Relaxed structures: LaF3

In LaF3, every La atom was replaced by Y or Lu. Each began in the structure of LaF3, and the atoms and the lattice relaxed within its symmetry.

LaF3 (Pmmn), unstable to distortion according to a learned potential, relaxed in PBEsol (VASP):
{"group": "Pmmn", "origin": 2, "cell": {"a": 4.028, "b": 5.077, "c": 5.063}, "sites": [["F", "2b", 0.25, 0.75, 0.0814], ["F", "4e", 0.25, 0.0011, 0.6515], ["La", "2a", 0.25, 0.25, 0.2446]]}

YF3 (Pmmn), unstable to distortion according to a learned potential, relaxed in PBEsol (VASP):
{"group": "Pmmn", "origin": 2, "cell": {"a": 3.68, "b": 4.83, "c": 5.172}, "sites": [["F", "2b", 0.25, 0.75, 0.0575], ["F", "4e", 0.25, 0.0017, 0.6443], ["Y", "2a", 0.25, 0.25, 0.259]]}

YF3 (Pmmn), unstable to distortion according to a learned potential, relaxed in r2SCAN (GPAW):
{"group": "Pmmn", "origin": 2, "cell": {"a": 3.7, "b": 4.833, "c": 5.18}, "sites": [["F", "2b", 0.25, 0.75, 0.0599], ["F", "4e", 0.25, 0.0013, 0.6446], ["Y", "2a", 0.25, 0.25, 0.2591]]}

LuF3 (Pmmn), unstable to distortion according to a learned potential, relaxed in PBEsol (VASP):
{"group": "Pmmn", "origin": 2, "cell": {"a": 3.602, "b": 4.803, "c": 5.178}, "sites": [["F", "2b", 0.25, 0.75, 0.0528], ["F", "4e", 0.25, 0.0027, 0.6441], ["Lu", "2a", 0.25, 0.25, 0.2601]]}

LuF3 (Pmmn), unstable to distortion according to a learned potential, relaxed in r2SCAN (GPAW):
{"group": "Pmmn", "origin": 2, "cell": {"a": 3.617, "b": 4.792, "c": 5.169}, "sites": [["F", "2b", 0.25, 0.75, 0.0561], ["F", "4e", 0.25, 0.0021, 0.6445], ["Lu", "2a", 0.25, 0.25, 0.26]]}

LuF3 (Pmmn), held on the lattice of LaF3, relaxed in PBEsol (VASP):
{"group": "Pmmn", "origin": 2, "cell": {"a": 4.028, "b": 5.077, "c": 5.062}, "sites": [["F", "2b", 0.25, 0.75, 0.0581], ["F", "4e", 0.25, 0.5083, 0.6303], ["Lu", "2a", 0.25, 0.25, 0.2801]]}

LuF3 (Pmmn), held on the lattice of LaF3, relaxed in r2SCAN (GPAW) (doubtful: it relaxed to a cell whose proportions differ from the given one's by over 8%):
{"group": "Pmmn", "origin": 2, "cell": {"a": 4.129, "b": 5.209, "c": 4.78}, "sites": [["F", "2b", 0.25, 0.75, 0.0744], ["F", "4e", 0.25, 0.5075, 0.635], ["Lu", "2a", 0.25, 0.25, 0.275]]}
